Relaxed structures: Bi2Se3

A uniaxial stress strained Bi2Se3 along [010]. Positive strain is tensile. The atoms and the rest of the lattice relaxed, so that the only stress is the imposed one.

Bi2Se3 (Pnma), unstable to distortion according to a learned potential, relaxed in r2SCAN (VASP):
{"group": "Pnma", "cell": {"a": 12.334, "b": 4.137, "c": 11.63}, "sites": [["Bi", "4c", 0.0221, 0.25, 0.1702], ["Bi", "4c", 0.1495, 0.75, 0.462], ["Se", "4c", 0.0514, 0.25, 0.6334], ["Se", "4c", 0.1254, 0.75, 0.0509], ["Se", "4c", 0.2121, 0.25, 0.3055]]}

Bi2Se3 (Pnma), -1.5% uniaxial strain along [010], relaxed in r2SCAN (VASP):
{"group": "Pnma", "cell": {"a": 12.433, "b": 4.074, "c": 11.678}, "sites": [["Bi", "4c", 0.0241, 0.25, 0.1698], ["Bi", "4c", 0.1489, 0.75, 0.4619], ["Se", "4c", 0.0502, 0.25, 0.6338], ["Se", "4c", 0.1267, 0.75, 0.0484], ["Se", "4c", 0.2121, 0.25, 0.3046]]}

Bi2Se3 (Pnma), -1.5% uniaxial strain along [010], relaxed in PBEsol (VASP):
{"group": "Pnma", "cell": {"a": 11.791, "b": 4.044, "c": 11.463}, "sites": [["Bi", "4c", 0.0099, 0.25, 0.1724], ["Bi", "4c", 0.1603, 0.75, 0.4631], ["Se", "4c", 0.0533, 0.25, 0.6338], ["Se", "4c", 0.1281, 0.75, 0.0516], ["Se", "4c", 0.2199, 0.25, 0.3]]}

Bi2Se3 (Pnma), -0.75% uniaxial strain along [010], relaxed in r2SCAN (VASP):
{"group": "Pnma", "cell": {"a": 12.395, "b": 4.105, "c": 11.653}, "sites": [["Bi", "4c", 0.0232, 0.25, 0.17], ["Bi", "4c", 0.1491, 0.75, 0.462], ["Se", "4c", 0.0507, 0.25, 0.6336], ["Se", "4c", 0.126, 0.75, 0.0496], ["Se", "4c", 0.212, 0.25, 0.3051]]}

Bi2Se3 (Pnma), -0.75% uniaxial strain along [010], relaxed in PBEsol (VASP):
{"group": "Pnma", "cell": {"a": 11.758, "b": 4.075, "c": 11.435}, "sites": [["Bi", "4c", 0.0089, 0.25, 0.1724], ["Bi", "4c", 0.1604, 0.75, 0.4632], ["Se", "4c", 0.0537, 0.25, 0.6336], ["Se", "4c", 0.1275, 0.75, 0.0528], ["Se", "4c", 0.2196, 0.25, 0.3005]]}

Bi2Se3 (Pnma), +0.75% uniaxial strain along [010], relaxed in r2SCAN (VASP):
{"group": "Pnma", "cell": {"a": 12.31, "b": 4.167, "c": 11.603}, "sites": [["Bi", "4c", 0.0213, 0.25, 0.1702], ["Bi", "4c", 0.1495, 0.75, 0.462], ["Se", "4c", 0.0518, 0.25, 0.6332], ["Se", "4c", 0.1247, 0.75, 0.052], ["Se", "4c", 0.2118, 0.25, 0.3059]]}

Bi2Se3 (Pnma), +0.75% uniaxial strain along [010], relaxed in PBEsol (VASP):
{"group": "Pnma", "cell": {"a": 11.684, "b": 4.136, "c": 11.378}, "sites": [["Bi", "4c", 0.0065, 0.25, 0.1722], ["Bi", "4c", 0.1607, 0.75, 0.4635], ["Se", "4c", 0.0548, 0.25, 0.6332], ["Se", "4c", 0.1262, 0.75, 0.0553], ["Se", "4c", 0.2192, 0.25, 0.3014]]}

Bi2Se3 (Pnma), +1.5% uniaxial strain along [010], relaxed in r2SCAN (VASP):
{"group": "Pnma", "cell": {"a": 12.267, "b": 4.198, "c": 11.578}, "sites": [["Bi", "4c", 0.0203, 0.25, 0.1704], ["Bi", "4c", 0.1497, 0.75, 0.462], ["Se", "4c", 0.0523, 0.25, 0.633], ["Se", "4c", 0.124, 0.75, 0.0531], ["Se", "4c", 0.2117, 0.25, 0.3063]]}

Bi2Se3 (Pnma), +1.5% uniaxial strain along [010], relaxed in PBEsol (VASP):
{"group": "Pnma", "cell": {"a": 11.651, "b": 4.167, "c": 11.352}, "sites": [["Bi", "4c", 0.0056, 0.25, 0.1721], ["Bi", "4c", 0.1607, 0.75, 0.4636], ["Se", "4c", 0.0553, 0.25, 0.633], ["Se", "4c", 0.1256, 0.75, 0.0565], ["Se", "4c", 0.219, 0.25, 0.3019]]}

Bi2Se3 (Pnma), +1.5% uniaxial strain along [010], other dimensions held, relaxed in r2SCAN (VASP):
{"group": "Pnma", "cell": {"a": 12.357, "b": 4.198, "c": 11.628}, "sites": [["Bi", "4c", 0.0221, 0.25, 0.1701], ["Bi", "4c", 0.1482, 0.75, 0.4619], ["Se", "4c", 0.052, 0.25, 0.6331], ["Se", "4c", 0.124, 0.75, 0.0525], ["Se", "4c", 0.2107, 0.25, 0.307]]}

Bi2Se3 (Pnma), +1.5% uniaxial strain along [010], other dimensions held, relaxed in PBEsol (VASP):
{"group": "Pnma", "cell": {"a": 11.724, "b": 4.167, "c": 11.406}, "sites": [["Bi", "4c", 0.0081, 0.25, 0.1721], ["Bi", "4c", 0.1593, 0.75, 0.4636], ["Se", "4c", 0.0549, 0.25, 0.6332], ["Se", "4c", 0.1256, 0.75, 0.0555], ["Se", "4c", 0.2184, 0.25, 0.3028]]}
